Relaxed structures: Ca4Hf4O11

In Ca4Hf4O11, one Hf atom in 8 (6-fold site) was replaced by Y, Nb or La. All runs used one cell of 38 atoms, in which the atoms and the lattice relaxed.

Ca4Hf4O11 (Pm), relaxed in HSE06:
{"group": "Pm", "cell": {"a": 5.582, "b": 7.982, "c": 5.727, "beta": 90.03}, "sites": [["Ca", "1a", 0.4782, 0, 0.5008], ["Ca", "1a", 0.9979, 0, 0.9958], ["Ca", "1b", 0.4939, 0.5, 0.4231], ["Ca", "1b", 0.9632, 0.5, 0.9021], ["Hf", "2c", 0.4879, 0.2497, 0.9532], ["Hf", "2c", 0.9874, 0.2501, 0.4502], ["O", "1a", 0.5908, 0, 0.9109], ["O", "1a", 0.8883, 0, 0.4108], ["O", "1b", 0.0826, 0.5, 0.4895], ["O", "2c", 0.1898, 0.1965, 0.7487], ["O", "2c", 0.2907, 0.1988, 0.2486], ["O", "2c", 0.689, 0.2994, 0.6539], ["O", "2c", 0.7873, 0.3014, 0.1518]]}

Ca4Hf4O11 (Pm), relaxed in PBEsol:
{"group": "Pm", "cell": {"a": 5.555, "b": 7.933, "c": 5.709, "beta": 90.05}, "sites": [["Ca", "1a", 0.4776, 0, 0.5027], ["Ca", "1a", 0.9985, 0, 0.9976], ["Ca", "1b", 0.4943, 0.5, 0.4218], ["Ca", "1b", 0.9617, 0.5, 0.8998], ["Hf", "2c", 0.4876, 0.2497, 0.9536], ["Hf", "2c", 0.987, 0.2503, 0.4501], ["O", "1a", 0.5937, 0, 0.9091], ["O", "1a", 0.8854, 0, 0.4091], ["O", "1b", 0.0859, 0.5, 0.4913], ["O", "2c", 0.1888, 0.1952, 0.7497], ["O", "2c", 0.2917, 0.1975, 0.2493], ["O", "2c", 0.6882, 0.3004, 0.6533], ["O", "2c", 0.7877, 0.3033, 0.1511]]}

Ca4Hf4O11 (Pm), relaxed in r2SCAN:
{"group": "Pm", "cell": {"a": 5.575, "b": 7.962, "c": 5.728, "beta": 90.03}, "sites": [["Ca", "1a", 0.478, 0, 0.5021], ["Ca", "1a", 0.9982, 0, 0.9974], ["Ca", "1b", 0.4949, 0.5, 0.4196], ["Ca", "1b", 0.9638, 0.5, 0.9005], ["Hf", "2c", 0.4877, 0.2503, 0.9532], ["Hf", "2c", 0.9872, 0.2503, 0.4503], ["O", "1a", 0.5915, 0, 0.9108], ["O", "1a", 0.8875, 0, 0.4106], ["O", "1b", 0.0841, 0.5, 0.4896], ["O", "2c", 0.1886, 0.1967, 0.7498], ["O", "2c", 0.2912, 0.1988, 0.2491], ["O", "2c", 0.6883, 0.2998, 0.6534], ["O", "2c", 0.7874, 0.3025, 0.1518]]}

Y substituting for Hf (6-fold site) in Ca4Hf4O11 (Pm), 1 in 8, spin-polarized, relaxed in HSE06:
38
Lattice="-5.5878 0.0147 5.7552 5.5816 0.0063 5.7512 -5.5908 8.0959 0.0166" pbc="T T T"
O -4.344 5.548 0.903
O -1.658 1.398 1.365
O -4.863 7.98 2.308
Ca -2.824 4.045 2.397
Y 0.067 2.032 2.578
Hf -5.498 6.066 2.591
O -0.584 4.166 2.921
Ca -8.271 8.026 2.859
O -3.839 2.47 3.793
O 1.814 2.559 3.847
O -3.879 5.567 3.832
O -6.676 6.525 4.276
O -1.143 6.602 4.284
O -1.065 1.614 4.436
O 2.213 0.01 5.202
Ca 0.26 3.974 5.179
Ca -5.356 4.078 5.178
O -8.938 8.092 5.279
Hf -2.77 1.904 5.48
Hf 2.885 2.043 5.489
Hf -8.314 6.073 5.495
Hf -2.802 6.221 5.468
Ca -0.052 0.028 5.775
Ca -0.076 8.062 5.762
O -4.238 2.688 6.625
O 1.231 2.463 6.674
O -4.381 5.679 6.67
O -1.603 6.429 7.141
O -7.187 6.579 7.142
O -1.61 1.64 7.195
O 0.614 0.029 8.135
Ca -2.792 4.072 8.168
Hf 0.076 2.042 8.362
Hf -5.561 6.083 8.372
Ca -2.622 0.059 8.604
O -0.476 4.044 8.553
O -3.872 5.708 9.544
O -1.044 1.599 10.073

Y substituting for Hf (6-fold site) in Ca4Hf4O11 (Pm), 1 in 8, spin-polarized, relaxed in PBEsol:
38
Lattice="-5.5595 0.0148 5.7332 5.5549 0.0045 5.7308 -5.5647 8.0487 0.0147" pbc="T T T"
O -4.33 5.5 0.892
O -1.653 1.37 1.365
O -4.821 7.938 2.284
Ca -2.814 4.02 2.38
Y 0.069 2.02 2.564
Hf -5.469 6.033 2.581
O -0.6 4.134 2.92
Ca -8.233 7.972 2.855
O -3.817 2.466 3.778
O 1.81 2.559 3.829
O -3.855 5.528 3.807
O -6.635 6.492 4.266
O -1.133 6.571 4.271
O -1.043 1.603 4.429
Ca -5.326 4.056 5.148
O 2.191 0.014 5.177
Ca 0.251 3.944 5.155
O -8.902 8.042 5.246
Hf -2.79 6.181 5.446
Hf -2.756 1.897 5.46
Hf 2.872 2.03 5.469
Hf -8.277 6.038 5.473
Ca -0.078 8.01 5.743
Ca -0.055 0.023 5.765
O 1.228 2.462 6.65
O -4.213 2.697 6.603
O -4.372 5.638 6.635
O -1.602 6.394 7.121
O -7.161 6.545 7.12
O -1.604 1.619 7.174
O 0.622 0.025 8.102
Ca -2.773 4.053 8.125
Hf 0.078 2.029 8.332
Hf -5.534 6.041 8.338
O -0.484 4.021 8.529
Ca -2.6 0.055 8.582
O -3.846 5.668 9.498
O -1.032 1.58 10.044

Y substituting for Hf (6-fold site) in Ca4Hf4O11 (Pm), 1 in 8, spin-polarized, relaxed in r2SCAN:
38
Lattice="-5.5809 0.0139 5.7559 5.5766 0.0056 5.7537 -5.5848 8.0752 0.0147" pbc="T T T"
O -4.345 5.528 0.897
O -1.664 1.391 1.37
O -4.848 7.96 2.303
Ca -2.826 4.033 2.382
Y 0.069 2.027 2.577
Hf -5.489 6.052 2.591
O -0.594 4.154 2.924
Ca -8.266 8.002 2.867
O -3.827 2.462 3.787
O 1.822 2.559 3.842
O -3.868 5.552 3.825
O -6.659 6.503 4.283
O -1.133 6.583 4.291
O -1.05 1.614 4.449
O 2.21 0.01 5.202
Ca 0.243 3.961 5.178
Ca -5.355 4.069 5.167
O -8.926 8.07 5.276
Hf -2.766 1.903 5.48
Hf 2.883 2.044 5.49
Hf -8.306 6.05 5.495
Hf -2.796 6.198 5.468
Ca -0.05 0.022 5.786
Ca -0.072 8.042 5.767
O -4.237 2.689 6.619
O 1.227 2.461 6.673
O -4.382 5.661 6.666
O -1.605 6.411 7.15
O -7.186 6.557 7.148
O -1.612 1.638 7.203
O 0.614 0.027 8.138
Ca -2.784 4.065 8.15
Hf 0.078 2.036 8.364
Hf -5.553 6.063 8.373
Ca -2.613 0.057 8.617
O -0.476 4.034 8.556
O -3.86 5.692 9.538
O -1.033 1.597 10.083

Nb substituting for Hf (6-fold site) in Ca4Hf4O11 (Pm), 1 in 8, spin-polarized, relaxed in HSE06:
38
Lattice="-5.5764 -0.0209 5.6948 5.5931 -0.0159 5.7131 -5.5813 7.9652 -0.0345" pbc="T T T"
Ca -0.002 0.014 0.026
O -4.411 5.572 0.826
O -1.629 1.633 1.429
O 0.59 -0.004 2.389
Ca -2.719 3.945 2.4
Hf -5.51 5.948 2.543
Nb 0.079 1.985 2.564
O -0.418 3.968 2.732
Ca -8.239 7.951 2.811
O 1.753 2.326 3.709
O -3.851 2.382 3.734
O -3.833 5.561 3.694
O -1.06 1.565 4.213
O -6.64 6.389 4.248
O -1.041 6.382 4.252
Ca 0.232 3.945 5.083
Ca -5.388 3.958 5.143
O -3.301 -0.007 5.201
O -3.271 7.946 5.176
Hf -2.716 1.973 5.426
Hf 2.871 1.976 5.438
Hf -2.708 5.949 5.406
Hf -8.308 5.959 5.407
Ca 0.035 -0.017 5.66
O -4.388 5.545 6.527
O -4.372 2.38 6.616
O 1.188 2.381 6.557
O -1.603 1.555 7.101
O -7.203 6.361 7.095
O -1.615 6.353 7.102
O 0.647 -0.023 8.033
Ca -2.758 3.947 8.102
Hf -5.5 5.959 8.237
Hf 0.083 1.966 8.266
O -0.462 3.952 8.497
Ca -2.69 -0.011 8.554
O -3.826 5.558 9.397
O -1.028 1.541 9.984

Nb substituting for Hf (6-fold site) in Ca4Hf4O11 (Pm), 1 in 8, spin-polarized, relaxed in PBEsol:
38
Lattice="-5.5486 0.0023 5.6954 5.5504 -0.0168 5.699 -5.5631 7.9141 -0.0118" pbc="T T T"
O -4.399 5.534 0.838
O -1.598 1.659 1.434
O 0.582 0.008 2.364
Ca -2.726 3.941 2.391
Nb 0.081 1.985 2.565
Hf -5.492 5.917 2.552
O -0.466 3.934 2.775
Ca -2.611 0.021 2.859
O 1.706 2.304 3.709
O -3.831 2.395 3.731
O -3.818 5.537 3.697
O -1.034 1.616 4.239
O -6.602 6.37 4.266
O -1.051 6.36 4.267
Ca -5.361 3.936 5.134
Ca 0.204 3.924 5.098
O -8.835 7.911 5.152
O -3.297 7.899 5.19
Hf -2.704 1.989 5.425
Hf 2.845 1.968 5.433
Hf -8.269 5.932 5.412
Hf -2.714 5.919 5.421
Ca -5.511 0.014 5.703
Ca 0.013 0.009 5.669
O -4.393 5.493 6.54
O -4.38 2.339 6.591
O 1.172 2.383 6.557
O -1.614 1.536 7.108
O -7.19 6.336 7.115
O -1.642 6.33 7.117
O 0.663 -0.011 8.023
Ca -2.774 3.93 8.087
Hf -5.485 5.939 8.248
Hf 0.066 1.964 8.261
O -0.506 3.934 8.499
Ca -8.247 7.901 8.55
O -3.832 5.504 9.406
O -1.038 1.537 9.981

Nb substituting for Hf (6-fold site) in Ca4Hf4O11 (Pm), 1 in 8, spin-polarized, relaxed in r2SCAN:
38
Lattice="-5.5747 -0.0195 5.6983 5.586 -0.0198 5.7112 -5.5806 7.948 -0.0337" pbc="T T T"
Ca 0.002 0.02 0.035
O -4.408 5.544 0.83
O -1.637 1.634 1.438
O 0.596 -0.009 2.392
Ca -2.734 3.942 2.376
Hf -5.508 5.934 2.544
Nb 0.082 1.983 2.564
O -0.441 3.961 2.732
Ca -8.236 7.936 2.824
O 1.759 2.316 3.698
O -3.844 2.381 3.729
O -3.831 5.545 3.694
O -1.055 1.563 4.227
O -6.635 6.369 4.255
O -1.04 6.372 4.258
Ca 0.221 3.93 5.073
Ca -5.39 3.951 5.133
O -3.304 -0.01 5.202
O -3.281 7.927 5.176
Hf -2.715 1.975 5.426
Hf 2.867 1.971 5.438
Hf -8.308 5.942 5.408
Hf -2.709 5.932 5.408
Ca 0.028 -0.019 5.671
O -4.391 5.526 6.53
O -4.372 2.384 6.608
O 1.18 2.378 6.554
O -1.61 1.548 7.109
O -7.208 6.346 7.101
O -1.623 6.337 7.108
O 0.649 -0.025 8.035
Ca -2.762 3.939 8.081
Hf -5.503 5.945 8.241
Hf 0.08 1.96 8.267
O -0.476 3.939 8.497
Ca -2.686 -0.015 8.565
O -3.83 5.535 9.397
O -1.023 1.54 9.996

La substituting for Hf (6-fold site) in Ca4Hf4O11 (Pm), 1 in 8, spin-polarized, relaxed in HSE06:
38
Lattice="-5.6041 0.0378 5.778 5.5915 0.0266 5.768 -5.6062 8.2086 0.0499" pbc="T T T"
O -4.338 5.59 0.912
O -1.72 1.191 1.338
O -4.817 8.014 2.262
Ca -2.898 4.135 2.426
La 0.041 2.071 2.555
Hf -5.518 6.153 2.605
O -0.659 4.314 3.022
O -3.829 2.503 3.824
O 1.871 2.733 3.929
O -3.914 5.653 3.872
O -6.708 6.639 4.277
O -1.196 6.764 4.296
O -0.982 1.746 4.617
O 2.169 0.029 5.154
Ca -5.349 4.18 5.187
Ca 0.245 3.993 5.256
O -8.927 8.234 5.328
Hf -2.759 1.958 5.51
Hf 2.89 2.046 5.525
Hf -8.344 6.205 5.541
Hf -2.842 6.345 5.491
Ca -0.084 8.139 5.757
Ca -5.67 8.226 5.887
O -4.135 2.899 6.639
O 1.263 2.51 6.747
O -4.433 5.869 6.71
O -1.621 6.463 7.165
O -7.212 6.718 7.174
O -1.635 1.7 7.283
O 0.56 0.067 8.19
Ca -2.755 4.196 8.202
Hf 0.07 2.093 8.415
Hf -5.61 6.2 8.438
Ca -2.594 0.062 8.619
O -0.441 4.123 8.595
Ca -2.791 8.039 8.639
O -3.884 5.889 9.58
O -1.025 1.666 10.15

La substituting for Hf (6-fold site) in Ca4Hf4O11 (Pm), 1 in 8, spin-polarized, relaxed in PBEsol:
38
Lattice="-5.5744 0.035 5.7533 5.5622 0.0231 5.7436 -5.5772 8.1623 0.0454" pbc="T T T"
O -4.319 5.539 0.898
O -1.712 1.159 1.334
O -4.771 7.972 2.228
Ca -2.886 4.106 2.407
La 0.041 2.053 2.544
Hf -5.487 6.121 2.592
O -0.676 4.278 3.02
O -3.81 2.504 3.812
O -3.886 5.613 3.843
O 1.863 2.735 3.909
O -6.662 6.607 4.262
O -1.185 6.732 4.277
O -0.955 1.752 4.615
O 2.139 0.033 5.123
Ca 0.235 3.961 5.229
Ca -5.316 4.154 5.156
O -8.878 8.182 5.282
Hf -2.745 1.952 5.487
Hf 2.874 2.029 5.501
Hf -8.305 6.165 5.514
Hf -2.829 6.31 5.462
Ca -0.079 8.092 5.73
Ca -5.65 8.175 5.868
O -4.111 2.896 6.62
O 1.263 2.505 6.722
O -4.422 5.826 6.667
O -1.619 6.42 7.137
O -7.183 6.679 7.146
O -1.631 1.677 7.256
O 0.561 0.058 8.155
Ca -2.738 4.176 8.155
Hf 0.069 2.079 8.38
Hf -5.582 6.15 8.396
Ca -2.574 0.057 8.587
O -0.448 4.098 8.563
Ca -2.78 7.977 8.603
O -3.856 5.842 9.523
O -1.014 1.646 10.114

La substituting for Hf (6-fold site) in Ca4Hf4O11 (Pm), 1 in 8, spin-polarized, relaxed in r2SCAN:
38
Lattice="-5.596 0.0352 5.7786 5.5847 0.0268 5.7696 -5.5968 8.1911 0.0477" pbc="T T T"
O -4.336 5.57 0.906
O -1.724 1.176 1.336
O -4.795 7.993 2.252
Ca -2.899 4.125 2.412
La 0.041 2.063 2.553
Hf -5.508 6.141 2.606
O -0.67 4.304 3.026
O -3.813 2.493 3.816
O 1.878 2.736 3.924
O -3.9 5.639 3.867
O -6.687 6.621 4.285
O -1.185 6.749 4.303
O -0.967 1.75 4.631
O 2.16 0.029 5.151
Ca -5.348 4.174 5.178
Ca 0.232 3.985 5.253
O -8.907 8.214 5.322
Hf -2.753 1.958 5.509
Hf 2.886 2.045 5.525
Hf -8.333 6.183 5.543
Hf -2.835 6.328 5.49
Ca -0.075 8.122 5.76
Ca -5.662 8.203 5.895
O -4.132 2.899 6.632
O 1.261 2.508 6.745
O -4.431 5.852 6.706
O -1.62 6.445 7.173
O -7.208 6.697 7.18
O -1.637 1.699 7.289
O 0.556 0.063 8.195
Ca -2.748 4.192 8.184
Hf 0.071 2.089 8.417
Hf -5.6 6.18 8.439
Ca -2.585 0.062 8.629
O -0.438 4.114 8.598
Ca -2.788 8.022 8.65
O -3.873 5.868 9.576
O -1.014 1.665 10.158
